Relaxed structures from a DFT study of Pt on Al's site in Al2O3 (R-3c)

They can include metastable forms and reference structures, such as a clean host or a free molecule. Learned potentials proposed many of the starting structures, and made any amorphous part.

A periodic cell (Al31O48Pt, charge +1), relaxed in r2SCAN:
80
Lattice="-4.7595 -8.2436 0 -9.5189 0 0 -4.7595 -2.7479 -8.6638" pbc="T T T"
Al -14.276 -8.245 -8.435
Al -9.536 -8.21 -8.45
Al -7.158 -4.158 -8.449
Al -11.856 -4.124 -8.45
O -13.371 -9.619 -7.588
O -8.545 -9.521 -7.608
O -11.169 -8.368 -7.58
O -15.917 -8.34 -7.59
O -13.539 -6.774 -7.59
O -8.787 -6.751 -7.59
O -10.968 -5.502 -7.59
O -6.203 -5.493 -7.579
O -13.487 -4.326 -7.607
O -8.795 -4.237 -7.59
O -11.178 -2.628 -7.58
O -6.518 -2.643 -7.61
Al -11.883 -6.869 -6.745
Al -7.145 -6.861 -6.745
Al -9.521 -2.762 -6.745
Pt -4.759 -2.75 -6.672
Al -16.597 -9.57 -6.271
Al -11.966 -9.592 -6.271
Al -14.263 -5.572 -6.271
Al -9.517 -5.497 -6.265
O -14.988 -9.728 -5.414
O -10.309 -9.695 -5.362
O -12.637 -8.121 -5.414
O -7.869 -8.134 -5.418
O -15.203 -6.887 -5.414
O -10.439 -6.867 -5.42
O -12.624 -5.607 -5.417
O -7.868 -5.611 -5.419
O -5.484 -4.087 -5.361
O -10.244 -4.014 -5.42
O -8.057 -2.751 -5.418
O -12.755 -2.71 -5.361
Al -14.276 -8.245 -4.558
Al -9.5 -8.201 -4.554
Al -11.867 -4.16 -4.553
Al -7.184 -4.13 -4.554
Al -11.9 -6.88 -4.093
Al -7.128 -6.87 -4.093
Al -9.521 -2.742 -4.093
Al -4.756 -2.749 -3.978
O -10.972 -8.248 -3.254
O -8.781 -6.977 -3.253
O -11.167 -5.393 -3.253
O -6.407 -5.382 -3.255
O -8.602 -4.12 -3.252
O -11.17 -2.861 -3.255
O -6.213 -8.243 -3.247
O -13.546 -6.984 -3.247
O -3.829 -4.13 -3.242
O -6.416 -2.863 -3.242
O -8.79 -1.262 -3.247
O -4.025 -1.255 -3.243
Al -9.517 -5.497 -2.415
Al -4.757 -5.508 -2.411
Al -7.146 -1.371 -2.411
Al -2.368 -1.37 -2.41
Al -14.276 -8.245 -1.919
Al -9.514 -8.243 -1.923
Al -11.896 -4.126 -1.922
Al -7.14 -4.122 -1.923
O -12.625 -8.357 -1.076
O -7.869 -8.359 -1.093
O -10.24 -6.76 -1.093
O -5.487 -6.761 -1.077
O -12.818 -5.494 -1.093
O -8.062 -5.492 -1.093
O -10.247 -4.24 -1.093
O -5.488 -4.231 -1.091
O -7.864 -2.639 -1.093
O -3.11 -2.642 -1.091
O -10.438 -1.375 -1.077
O -5.674 -1.376 -1.092
Al -11.881 -6.864 -0.273
Al -7.151 -6.861 -0.273
Al -9.519 -2.766 -0.272
Al -4.757 -2.749 -0.243

A periodic cell (Al31O48Pt, charge +3, atomic moments summing to 1.8 μB), relaxed in r2SCAN:
80
Lattice="-4.7595 -8.2436 0 -9.5189 0 0 -4.7595 -2.7479 -8.6638" pbc="T T T"
Al -9.561 -8.187 -8.465
Al -7.173 -4.202 -8.469
Al -11.838 -4.119 -8.463
Al -14.273 -8.246 -8.439
O -13.345 -9.632 -7.589
O -8.604 -9.557 -7.611
O -15.926 -8.352 -7.591
O -11.177 -8.384 -7.57
O -13.538 -6.761 -7.592
O -8.796 -6.758 -7.593
O -10.971 -5.491 -7.589
O -6.193 -5.5 -7.58
O -13.508 -4.266 -7.592
O -8.787 -4.245 -7.592
O -6.429 -2.695 -7.631
O -11.178 -2.622 -7.578
Al -11.88 -6.855 -6.744
Al -7.157 -6.864 -6.747
Al -9.506 -2.776 -6.748
Pt -4.759 -2.737 -6.659
Al -16.538 -9.566 -6.265
Al -14.272 -5.61 -6.258
Al -9.52 -5.498 -6.26
Al -11.993 -9.539 -6.245
O -8.023 -2.752 -5.452
O -14.959 -9.731 -5.408
O -10.311 -9.71 -5.359
O -7.884 -8.161 -5.448
O -12.646 -8.095 -5.403
O -15.218 -6.903 -5.409
O -10.443 -6.867 -5.419
O -12.631 -5.59 -5.427
O -7.869 -5.62 -5.42
O -5.479 -4.076 -5.384
O -10.239 -4.003 -5.418
O -12.762 -2.704 -5.399
Al -14.275 -8.241 -4.542
Al -9.499 -8.185 -4.547
Al -11.86 -4.169 -4.546
Al -7.197 -4.137 -4.549
Al -11.9 -6.878 -4.083
Al -7.122 -6.863 -4.08
Al -9.528 -2.74 -4.08
Al -4.774 -2.745 -3.905
O -10.968 -8.25 -3.255
O -8.773 -6.982 -3.253
O -6.404 -5.373 -3.258
O -8.603 -4.113 -3.256
O -3.832 -4.132 -3.252
O -11.177 -2.86 -3.257
O -4.016 -1.254 -3.252
O -6.217 -8.248 -3.243
O -13.55 -6.981 -3.241
O -11.171 -5.395 -3.249
O -6.43 -2.861 -3.242
O -8.788 -1.262 -3.244
Al -9.514 -5.495 -2.425
Al -4.76 -5.505 -2.417
Al -7.149 -1.366 -2.412
Al -2.369 -1.373 -2.419
Al -14.275 -8.241 -1.922
Al -9.51 -8.237 -1.917
Al -11.895 -4.134 -1.917
Al -7.149 -4.113 -1.919
O -7.857 -8.365 -1.079
O -12.627 -8.343 -1.067
O -10.227 -6.758 -1.093
O -5.498 -6.767 -1.064
O -12.829 -5.502 -1.082
O -8.068 -5.482 -1.096
O -10.253 -4.249 -1.093
O -5.494 -4.227 -1.099
O -7.867 -2.625 -1.078
O -3.112 -2.649 -1.1
O -10.424 -1.382 -1.065
O -5.671 -1.371 -1.097
Al -11.856 -6.858 -0.294
Al -7.167 -6.842 -0.294
Al -9.519 -2.793 -0.286
Al -4.763 -2.749 -0.247

A periodic cell (Al31O48Pt, charge -1, atomic moments summing to 1.9 μB), relaxed in r2SCAN:
80
Lattice="-4.7595 -8.2436 0 -9.5189 0 0 -4.7595 -2.7479 -8.6638" pbc="T T T"
Al -14.276 -8.245 -8.423
Al -9.52 -8.209 -8.443
Al -11.864 -4.137 -8.442
Al -7.166 -4.145 -8.443
O -8.439 -9.387 -7.652
O -6.686 -2.619 -7.653
O -13.413 -9.594 -7.578
O -11.161 -8.362 -7.58
O -15.874 -8.317 -7.578
O -13.539 -6.823 -7.579
O -8.776 -6.731 -7.591
O -10.957 -5.521 -7.591
O -6.212 -5.49 -7.581
O -13.425 -4.484 -7.65
O -8.817 -4.237 -7.591
O -11.174 -2.638 -7.582
Pt -4.756 -2.749 -6.847
Al -11.901 -6.88 -6.742
Al -7.127 -6.871 -6.742
Al -9.52 -2.741 -6.742
Al -16.652 -9.606 -6.262
Al -11.909 -9.623 -6.261
Al -14.266 -5.506 -6.261
Al -9.517 -5.497 -6.265
O -14.994 -9.728 -5.407
O -12.633 -8.127 -5.407
O -7.869 -8.122 -5.407
O -15.2 -6.881 -5.407
O -10.437 -6.863 -5.415
O -12.613 -5.614 -5.406
O -7.873 -5.613 -5.415
O -10.24 -4.017 -5.415
O -8.067 -2.758 -5.407
O -10.36 -9.647 -5.271
O -5.503 -4.154 -5.272
O -12.687 -2.692 -5.273
Al -14.276 -8.245 -4.573
Al -9.518 -8.222 -4.555
Al -11.876 -4.134 -4.554
Al -7.157 -4.137 -4.554
Al -11.902 -6.873 -4.094
Al -7.132 -6.875 -4.094
Al -9.515 -2.743 -4.094
Al -4.757 -2.749 -4.138
O -8.793 -6.973 -3.261
O -11.157 -5.384 -3.26
O -8.6 -4.133 -3.26
O -10.993 -8.214 -3.206
O -6.212 -8.248 -3.247
O -13.55 -6.983 -3.246
O -6.425 -5.416 -3.207
O -3.823 -4.114 -3.239
O -11.131 -2.859 -3.208
O -6.406 -2.876 -3.239
O -8.787 -1.258 -3.247
O -4.042 -1.257 -3.239
Al -9.517 -5.497 -2.41
Al -4.745 -5.492 -2.417
Al -7.138 -1.389 -2.417
Al -2.388 -1.368 -2.417
Al -14.277 -8.244 -1.906
Al -9.533 -8.249 -1.937
Al -11.892 -4.108 -1.938
Al -7.126 -4.134 -1.938
O -12.627 -8.359 -1.066
O -7.893 -8.355 -1.136
O -10.243 -6.755 -1.093
O -5.485 -6.76 -1.066
O -12.802 -5.475 -1.136
O -8.064 -5.497 -1.094
O -10.243 -4.24 -1.094
O -5.481 -4.234 -1.084
O -7.855 -2.663 -1.135
O -3.111 -2.635 -1.085
O -10.44 -1.373 -1.067
O -5.681 -1.381 -1.084
Al -7.174 -6.877 -0.26
Al -11.882 -6.837 -0.26
Al -9.495 -2.779 -0.259
Al -4.757 -2.749 -0.24

A periodic cell (Al31O48Pt, charge -3), relaxed in r2SCAN:
80
Lattice="-4.7595 -8.2436 0 -9.5189 0 0 -4.7595 -2.7479 -8.6638" pbc="T T T"
Al -7.194 -4.215 -8.453
Al -9.55 -8.301 -8.377
Al -14.219 -8.224 -8.423
Al -11.882 -4.12 -8.397
Pt -9.693 -10.594 -7.638
O -13.414 -9.588 -7.581
O -8.198 -9.32 -7.587
O -15.773 -8.276 -7.576
O -11.27 -8.273 -7.595
O -13.543 -6.799 -7.577
O -8.788 -6.768 -7.575
O -10.967 -5.522 -7.573
O -6.222 -5.508 -7.587
O -13.422 -4.475 -7.606
O -8.846 -4.285 -7.591
O -11.108 -2.654 -7.573
O -6.871 -2.773 -7.535
Al -7.101 -6.9 -6.74
Al -11.947 -6.846 -6.718
Al -9.474 -2.745 -6.735
Al -9.519 -5.507 -6.262
Al -14.279 -5.379 -6.256
Al -16.64 -9.67 -6.201
Al -11.818 -9.638 -6.239
O -14.983 -9.726 -5.382
O -12.626 -8.131 -5.387
O -7.835 -8.115 -5.388
O -10.431 -6.858 -5.395
O -15.177 -6.844 -5.393
O -12.612 -5.612 -5.388
O -7.874 -5.607 -5.422
O -10.232 -4.023 -5.401
O -8.083 -2.74 -5.37
O -5.517 -4.08 -5.308
O -12.697 -2.719 -5.287
O -10.345 -9.621 -5.222
Al -11.885 -4.117 -4.556
Al -7.13 -4.119 -4.568
Al -14.265 -8.229 -4.533
Al -9.5 -8.227 -4.547
Al -4.752 -2.738 -4.291
Al -11.894 -6.876 -4.083
Al -7.113 -6.861 -4.099
Al -9.503 -2.733 -4.078
O -6.212 -8.256 -3.264
O -8.774 -6.966 -3.258
O -6.441 -5.369 -3.257
O -8.602 -4.126 -3.252
O -10.971 -8.197 -3.183
O -13.533 -6.974 -3.244
O -11.149 -5.388 -3.249
O -3.823 -4.118 -3.25
O -11.128 -2.874 -3.209
O -6.403 -2.862 -3.236
O -8.78 -1.252 -3.219
O -4.021 -1.257 -3.241
Al -9.502 -5.494 -2.402
Al -4.761 -5.474 -2.437
Al -7.121 -1.383 -2.409
Al -2.374 -1.376 -2.435
Al -9.513 -8.268 -1.937
Al -11.898 -4.125 -1.938
Al -7.119 -4.125 -1.944
Al -14.276 -8.219 -1.78
O -5.612 -6.667 -1.283
O -7.876 -8.373 -1.13
O -12.547 -8.347 -1.088
O -10.201 -6.757 -1.101
O -12.806 -5.501 -1.129
O -8.061 -5.494 -1.099
O -10.236 -4.236 -1.099
O -5.484 -4.232 -1.082
O -7.851 -2.657 -1.124
O -3.131 -2.667 -1.081
O -10.465 -1.44 -1.111
O -5.665 -1.392 -1.076
Al -7.149 -6.898 -0.221
Al -11.798 -6.818 -0.245
Al -9.478 -2.774 -0.219
Al -4.784 -2.783 -0.229

A periodic cell (Al31O48Pt, charge -2, atomic moments summing to 0.9 μB), relaxed in r2SCAN:
80
Lattice="-4.7595 -8.2436 0 -9.5189 0 0 -4.7595 -2.7479 -8.6638" pbc="T T T"
Al -14.234 -8.214 -8.422
Al -9.495 -8.24 -8.439
Al -7.195 -4.199 -8.45
Al -11.87 -4.121 -8.422
O -13.416 -9.574 -7.566
O -8.266 -9.319 -7.599
O -11.169 -8.371 -7.582
O -15.797 -8.279 -7.582
O -13.518 -6.785 -7.587
O -8.774 -6.746 -7.584
O -10.972 -5.53 -7.588
O -6.212 -5.498 -7.589
O -13.442 -4.427 -7.632
O -8.851 -4.268 -7.594
O -11.136 -2.642 -7.58
O -6.862 -2.737 -7.546
Pt -4.874 -2.509 -7.44
Al -11.91 -6.878 -6.73
Al -7.099 -6.887 -6.738
Al -9.501 -2.742 -6.735
Al -9.515 -5.5 -6.263
Al -14.27 -5.401 -6.251
Al -16.655 -9.656 -6.208
Al -11.885 -9.644 -6.211
O -14.991 -9.723 -5.389
O -12.63 -8.127 -5.4
O -7.843 -8.113 -5.392
O -15.182 -6.851 -5.401
O -10.433 -6.863 -5.413
O -12.607 -5.612 -5.403
O -7.87 -5.606 -5.418
O -10.237 -4.02 -5.408
O -8.093 -2.748 -5.366
O -10.347 -9.632 -5.27
O -5.512 -4.113 -5.28
O -12.69 -2.71 -5.271
Al -14.275 -8.228 -4.559
Al -9.508 -8.23 -4.557
Al -11.884 -4.119 -4.559
Al -7.134 -4.127 -4.556
Al -4.75 -2.749 -4.28
Al -11.895 -6.867 -4.089
Al -7.124 -6.864 -4.098
Al -9.511 -2.74 -4.078
O -6.209 -8.243 -3.25
O -8.782 -6.966 -3.261
O -11.149 -5.384 -3.255
O -10.984 -8.203 -3.201
O -13.541 -6.974 -3.247
O -6.434 -5.401 -3.216
O -8.597 -4.13 -3.248
O -3.818 -4.117 -3.245
O -11.123 -2.863 -3.198
O -6.403 -2.865 -3.242
O -4.033 -1.253 -3.25
O -8.781 -1.249 -3.229
Al -9.507 -5.495 -2.406
Al -4.752 -5.477 -2.436
Al -7.121 -1.385 -2.417
Al -2.385 -1.369 -2.433
Al -9.52 -8.256 -1.949
Al -14.268 -8.236 -1.871
Al -11.892 -4.112 -1.944
Al -7.12 -4.125 -1.941
O -7.886 -8.362 -1.135
O -12.584 -8.338 -1.077
O -10.21 -6.753 -1.103
O -5.525 -6.718 -1.141
O -12.796 -5.486 -1.132
O -8.053 -5.492 -1.085
O -10.231 -4.233 -1.098
O -5.478 -4.234 -1.082
O -3.124 -2.65 -1.083
O -7.853 -2.649 -1.129
O -10.455 -1.397 -1.091
O -5.673 -1.381 -1.084
Al -7.181 -6.897 -0.227
Al -11.809 -6.817 -0.245
Al -9.486 -2.768 -0.24
Al -4.779 -2.763 -0.237

A periodic cell (Al31O48Pt, atomic moments summing to 0.9 μB), relaxed in r2SCAN:
80
Lattice="-4.7595 -8.2436 0 -9.5189 0 0 -4.7595 -2.7479 -8.6638" pbc="T T T"
Al -11.858 -4.128 -8.45
Al -14.29 -8.236 -8.427
Al -9.537 -8.22 -8.446
Al -7.174 -4.14 -8.444
O -13.424 -9.586 -7.58
O -8.517 -9.5 -7.628
O -11.174 -8.36 -7.588
O -15.917 -8.338 -7.582
O -13.541 -6.778 -7.586
O -8.788 -6.751 -7.59
O -10.971 -5.51 -7.592
O -6.211 -5.489 -7.582
O -13.469 -4.364 -7.634
O -8.82 -4.243 -7.591
O -11.182 -2.639 -7.571
O -6.676 -2.616 -7.648
Al -11.889 -6.875 -6.745
Al -7.14 -6.868 -6.746
Pt -4.745 -2.759 -6.73
Al -9.523 -2.75 -6.741
Al -11.947 -9.612 -6.293
Al -14.261 -5.548 -6.273
Al -9.516 -5.495 -6.265
Al -16.626 -9.607 -6.24
O -14.982 -9.728 -5.405
O -10.303 -9.683 -5.373
O -12.63 -8.127 -5.416
O -7.868 -8.126 -5.417
O -15.197 -6.884 -5.415
O -10.437 -6.866 -5.421
O -12.617 -5.606 -5.413
O -7.864 -5.609 -5.422
O -5.478 -4.097 -5.357
O -10.231 -4.019 -5.408
O -8.06 -2.75 -5.41
O -12.656 -2.679 -5.214
Al -14.272 -8.247 -4.566
Al -9.506 -8.214 -4.564
Al -7.16 -4.126 -4.563
Al -11.854 -4.148 -4.538
Al -11.899 -6.877 -4.098
Al -7.13 -6.871 -4.097
Al -4.715 -2.751 -4.052
Al -9.513 -2.743 -4.087
O -10.979 -8.243 -3.251
O -6.212 -8.245 -3.252
O -8.788 -6.971 -3.264
O -11.16 -5.395 -3.251
O -8.591 -4.125 -3.254
O -6.393 -2.866 -3.257
O -13.544 -6.984 -3.248
O -6.405 -5.391 -3.248
O -3.822 -4.134 -3.227
O -11.124 -2.87 -3.191
O -8.783 -1.26 -3.245
O -4.039 -1.248 -3.238
Al -9.513 -5.498 -2.412
Al -4.75 -5.505 -2.409
Al -7.137 -1.384 -2.419
Al -2.377 -1.369 -2.413
Al -14.276 -8.245 -1.915
Al -9.528 -8.245 -1.937
Al -11.893 -4.118 -1.917
Al -7.133 -4.128 -1.935
O -12.623 -8.358 -1.077
O -7.893 -8.358 -1.133
O -10.25 -6.76 -1.097
O -5.492 -6.762 -1.077
O -12.813 -5.49 -1.1
O -8.066 -5.495 -1.098
O -10.245 -4.244 -1.081
O -5.489 -4.235 -1.089
O -7.861 -2.649 -1.113
O -3.114 -2.639 -1.082
O -10.443 -1.365 -1.067
O -5.681 -1.379 -1.091
Al -11.886 -6.859 -0.256
Al -7.177 -6.878 -0.273
Al -9.515 -2.76 -0.269
Al -4.762 -2.753 -0.242

A periodic cell (Al31O48Pt, charge +2, atomic moments summing to 0.9 μB), relaxed in r2SCAN:
80
Lattice="-4.7595 -8.2436 0 -9.5189 0 0 -4.7595 -2.7479 -8.6638" pbc="T T T"
Al -9.54 -8.197 -8.456
Al -7.158 -4.189 -8.466
Al -11.84 -4.118 -8.461
Al -14.273 -8.244 -8.44
O -13.348 -9.624 -7.59
O -8.57 -9.549 -7.622
O -11.168 -8.375 -7.574
O -15.921 -8.344 -7.593
O -13.535 -6.766 -7.595
O -8.787 -6.751 -7.592
O -10.963 -5.494 -7.593
O -6.192 -5.495 -7.579
O -13.484 -4.288 -7.602
O -8.782 -4.238 -7.596
O -6.447 -2.678 -7.625
O -11.173 -2.622 -7.58
Al -9.509 -2.768 -6.753
Al -11.877 -6.855 -6.747
Al -7.147 -6.861 -6.746
Pt -4.769 -2.748 -6.669
Al -16.564 -9.557 -6.272
Al -11.975 -9.55 -6.255
Al -14.266 -5.592 -6.268
Al -9.511 -5.496 -6.265
O -14.968 -9.729 -5.415
O -10.302 -9.698 -5.363
O -12.639 -8.103 -5.409
O -7.867 -8.142 -5.429
O -15.205 -6.893 -5.412
O -10.437 -6.863 -5.423
O -12.624 -5.595 -5.428
O -7.862 -5.611 -5.421
O -5.472 -4.077 -5.367
O -10.235 -4.004 -5.423
O -12.762 -2.709 -5.397
O -8.028 -2.749 -5.448
Al -9.493 -8.188 -4.554
Al -11.86 -4.163 -4.555
Al -14.273 -8.24 -4.55
Al -7.188 -4.133 -4.55
Al -11.896 -6.877 -4.09
Al -7.122 -6.868 -4.091
Al -9.525 -2.74 -4.09
Al -4.77 -2.744 -3.932
O -10.964 -8.248 -3.26
O -8.773 -6.976 -3.253
O -11.167 -5.391 -3.255
O -6.403 -5.376 -3.259
O -8.601 -4.113 -3.258
O -3.83 -4.128 -3.252
O -11.175 -2.859 -3.264
O -8.785 -1.263 -3.253
O -6.209 -8.244 -3.245
O -13.544 -6.981 -3.244
O -6.424 -2.859 -3.24
O -4.014 -1.255 -3.248
Al -9.514 -5.494 -2.422
Al -4.756 -5.507 -2.415
Al -7.146 -1.363 -2.413
Al -2.361 -1.37 -2.417
Al -14.272 -8.243 -1.921
Al -9.508 -8.237 -1.922
Al -11.891 -4.131 -1.924
Al -7.141 -4.113 -1.921
O -12.62 -8.353 -1.079
O -7.854 -8.359 -1.085
O -10.23 -6.758 -1.094
O -5.492 -6.765 -1.069
O -12.821 -5.496 -1.091
O -8.063 -5.482 -1.097
O -10.247 -4.244 -1.096
O -5.488 -4.231 -1.094
O -7.862 -2.63 -1.085
O -3.107 -2.647 -1.1
O -10.427 -1.381 -1.076
O -5.666 -1.372 -1.097
Al -11.87 -6.863 -0.287
Al -7.159 -6.842 -0.289
Al -9.515 -2.779 -0.282
Al -4.756 -2.749 -0.247

A periodic cell (Al31O48Pt, charge -3), relaxed in r2SCAN:
80
Lattice="-4.7595 -8.2436 0 -9.5189 0 0 -4.7595 -2.7479 -8.6638" pbc="T T T"
Al -14.315 -8.263 -8.411
Al -9.574 -8.137 -8.418
Al -11.873 -4.111 -8.45
Al -7.138 -4.112 -8.402
O -13.483 -4.484 -7.671
O -13.406 -9.57 -7.578
O -15.952 -8.376 -7.578
O -11.242 -8.31 -7.62
O -13.579 -6.817 -7.585
O -8.773 -6.598 -7.621
O -10.983 -5.494 -7.593
O -6.234 -5.507 -7.58
O -8.798 -4.196 -7.583
O -11.008 -2.682 -7.647
O -6.641 -2.609 -7.615
Pt -4.249 -2.463 -7.602
O -8.796 -8.859 -7.067
Al -11.938 -6.865 -6.747
Al -7.156 -6.888 -6.719
Al -9.478 -2.706 -6.729
Al -11.802 -9.657 -6.264
Al -9.513 -5.463 -6.277
Al -14.3 -5.417 -6.259
Al -16.765 -9.632 -6.222
O -15.017 -9.725 -5.412
O -12.621 -8.127 -5.413
O -15.17 -6.851 -5.408
O -10.425 -6.849 -5.434
O -12.616 -5.603 -5.416
O -7.872 -5.586 -5.409
O -10.24 -4.018 -5.394
O -8.073 -2.746 -5.405
O -7.763 -8.062 -5.257
O -5.503 -4.094 -5.313
O -10.365 -9.672 -5.226
O -12.675 -2.704 -5.186
Al -14.274 -8.246 -4.574
Al -9.495 -8.244 -4.611
Al -7.126 -4.114 -4.576
Al -11.881 -4.13 -4.534
Al -4.752 -2.748 -4.269
Al -11.89 -6.881 -4.108
Al -7.115 -6.857 -4.053
Al -9.52 -2.745 -4.099
O -13.539 -6.967 -3.254
O -8.608 -4.129 -3.255
O -8.78 -1.271 -3.281
O -10.956 -8.2 -3.244
O -6.182 -8.243 -3.216
O -8.785 -6.949 -3.237
O -11.168 -5.393 -3.246
O -6.426 -5.391 -3.216
O -3.826 -4.136 -3.213
O -11.109 -2.878 -3.17
O -6.408 -2.89 -3.247
O -4.025 -1.251 -3.237
Al -7.109 -1.393 -2.477
Al -9.521 -5.497 -2.399
Al -4.761 -5.494 -2.411
Al -2.382 -1.374 -2.413
Al -9.521 -8.246 -1.965
Al -14.262 -8.23 -1.864
Al -11.92 -4.124 -1.913
Al -7.134 -4.126 -1.944
O -12.519 -8.397 -1.258
O -7.887 -8.349 -1.124
O -10.251 -6.756 -1.098
O -5.556 -6.703 -1.145
O -12.831 -5.513 -1.055
O -8.083 -5.487 -1.098
O -10.272 -4.258 -1.075
O -5.484 -4.2 -1.083
O -7.868 -2.67 -1.138
O -3.1 -2.624 -1.085
O -10.437 -1.388 -1.075
O -5.658 -1.396 -1.122
Al -9.507 -2.801 -0.258
Al -11.897 -6.945 -0.236
Al -7.186 -6.871 -0.226
Al -4.746 -2.701 -0.244

A periodic cell (Al75O114Pt, charge +1), relaxed in r2SCAN:
190
Lattice="7.1392 9.6176 4.3319 11.8987 -1.3739 -4.3319 -4.7595 10.9915 -4.3319" pbc="T T T"
O 7.925 8.046 -7.606
O 5.385 9.722 -7.605
O 8.107 11.087 -7.606
Pt 7.145 9.621 -6.662
Al 7.151 6.795 -6.27
Al 4.688 11.019 -6.271
Al 9.577 11.039 -6.27
O 8.789 4.236 -5.416
O 6.215 5.478 -5.413
O 10.975 5.499 -5.419
O 4.027 6.756 -5.416
O 8.79 6.758 -5.414
O 6.411 8.283 -5.359
O 1.655 8.355 -5.419
O 11.174 8.354 -5.416
O 3.837 9.617 -5.414
O 8.659 9.655 -5.357
O 1.653 10.88 -5.416
O 6.346 10.915 -5.358
O 11.186 10.887 -5.413
O 4.016 12.488 -5.413
O 8.79 12.477 -5.414
O 6.216 13.744 -5.416
O 10.975 13.737 -5.416
O 8.787 14.999 -5.418
Al 7.14 4.112 -4.567
Al 11.901 4.135 -4.578
Al 0.01 8.235 -4.578
Al 2.371 12.37 -4.567
Al 11.906 12.371 -4.567
Al 9.506 16.483 -4.578
Al 4.71 8.236 -4.546
Al 9.551 8.206 -4.546
Al 7.157 12.412 -4.547
Al 11.876 1.413 -4.118
Al 4.758 5.489 -4.089
Al 9.517 5.484 -4.09
Al -2.336 9.618 -4.118
Al 2.37 9.625 -4.09
Al 11.905 9.62 -4.09
Al 4.754 13.744 -4.089
Al 9.53 13.744 -4.09
Al 11.876 17.823 -4.118
Al 7.14 9.618 -3.969
O 8.042 0.002 -3.255
O 7.867 2.856 -3.251
O 12.624 2.871 -3.255
O 10.441 4.119 -3.252
O 12.626 5.388 -3.252
O 0.732 6.981 -3.253
O 5.486 6.984 -3.253
O -1.446 8.241 -3.255
O 0.726 9.508 -3.252
O 10.247 9.503 -3.252
O 0.92 12.368 -3.251
O 5.685 12.366 -3.253
O -1.64 13.644 -3.254
O 12.63 13.629 -3.251
O 10.251 15.226 -3.252
O 15.015 15.207 -3.254
O 8.059 16.485 -3.252
O 10.239 17.741 -3.255
O 10.242 1.253 -3.243
O 5.682 4.121 -3.247
O 3.109 5.387 -3.25
O 7.867 5.383 -3.25
O 10.247 6.973 -3.245
O 3.295 8.249 -3.245
O 8.066 8.237 -3.233
O 12.818 8.243 -3.25
O 5.48 9.505 -3.233
O -1.656 11.113 -3.243
O 3.108 11.105 -3.25
O 7.872 11.111 -3.233
O 12.628 11.104 -3.247
O 10.443 12.366 -3.25
O 3.107 13.627 -3.248
O 7.875 13.631 -3.246
O 5.49 15.223 -3.25
O 12.832 16.488 -3.243
Al 4.758 2.751 -2.409
Al 9.516 2.755 -2.406
Al 14.274 2.764 -2.413
Al -2.364 6.865 -2.413
Al 2.377 6.869 -2.406
Al 7.135 6.858 -2.396
Al 11.9 6.868 -2.406
Al 0.007 10.991 -2.406
Al 4.751 11.001 -2.396
Al 9.531 10.994 -2.396
Al 14.276 10.989 -2.409
Al 2.383 15.113 -2.409
Al 7.14 15.116 -2.406
Al 11.894 15.108 -2.406
Al 9.507 19.224 -2.413
Al 4.765 0.001 -1.932
Al 2.382 4.127 -1.93
Al 7.139 4.12 -1.924
Al 11.896 4.127 -1.929
Al 0.006 8.243 -1.93
Al 4.757 8.243 -1.908
Al 9.521 8.242 -1.908
Al 14.273 8.244 -1.93
Al 2.378 12.367 -1.924
Al 7.139 12.369 -1.908
Al 11.901 12.367 -1.924
Al 16.655 12.37 -1.932
Al -0.002 16.482 -1.932
Al 4.762 16.483 -1.93
Al 9.515 16.482 -1.93
O 4.037 1.486 -1.088
O 6.216 2.75 -1.083
O 1.458 2.756 -1.094
O -0.733 4.018 -1.086
O 4.031 4.013 -1.086
O 8.79 4.011 -1.084
O 1.651 5.61 -1.087
O 6.409 5.607 -1.084
O 11.167 5.607 -1.085
O 15.925 5.6 -1.086
O 3.837 6.869 -1.083
O 8.596 6.869 -1.079
O 13.354 6.869 -1.087
O 1.652 8.134 -1.085
O 6.411 8.134 -1.081
O 11.17 8.133 -1.083
O 15.923 8.129 -1.094
O 4.031 9.731 -1.079
O 8.788 9.729 -1.081
O 13.547 9.729 -1.086
O 1.458 10.991 -1.084
O 6.218 10.989 -1.081
O 10.978 10.991 -1.084
O 15.733 10.997 -1.088
O 4.03 12.255 -1.084
O 8.791 12.254 -1.079
O 13.549 12.252 -1.083
O 1.653 13.851 -1.084
O 6.41 13.852 -1.083
O 11.169 13.851 -1.084
O 3.839 15.111 -1.086
O 8.598 15.111 -1.085
O 1.647 16.37 -1.088
O 6.412 16.374 -1.087
O 4.037 17.969 -1.094
O 6.225 19.235 -1.086
Al 2.395 1.383 -0.271
Al 16.643 9.626 -0.271
Al 2.38 17.843 -0.271
Al 4.759 5.496 -0.243
Al 9.519 5.495 -0.242
Al 2.379 9.618 -0.242
Al 7.139 9.618 -0.231
Al 11.899 9.617 -0.243
Al 4.76 13.74 -0.243
Al 9.52 13.74 -0.242
Al 4.768 2.756 0.236
Al 2.378 6.873 0.238
Al 7.14 6.868 0.244
Al 11.897 6.867 0.238
Al 4.758 10.992 0.244
Al 9.52 10.993 0.244
Al 14.267 10.995 0.236
Al 2.383 15.102 0.236
Al 7.142 15.114 0.238
O 5.491 4.236 1.082
O 3.301 5.501 1.079
O 8.061 5.495 1.082
O 5.489 6.76 1.084
O 10.249 6.756 1.078
O 3.106 8.355 1.078
O 7.867 8.354 1.087
O 12.623 8.352 1.079
O 5.681 9.619 1.087
O 10.439 9.618 1.084
O 3.108 10.88 1.082
O 7.869 10.88 1.087
O 12.623 10.881 1.082
O 5.489 12.476 1.084
O 10.248 12.478 1.082
O 3.303 13.735 1.082
O 8.062 13.742 1.078
O 5.492 15 1.079
Al 4.755 8.245 1.915
Al 9.52 8.24 1.915
Al 7.142 12.369 1.915
Al 7.139 9.618 2.411
O 6.218 8.243 3.259
O 8.79 9.507 3.259
O 6.41 11.103 3.259
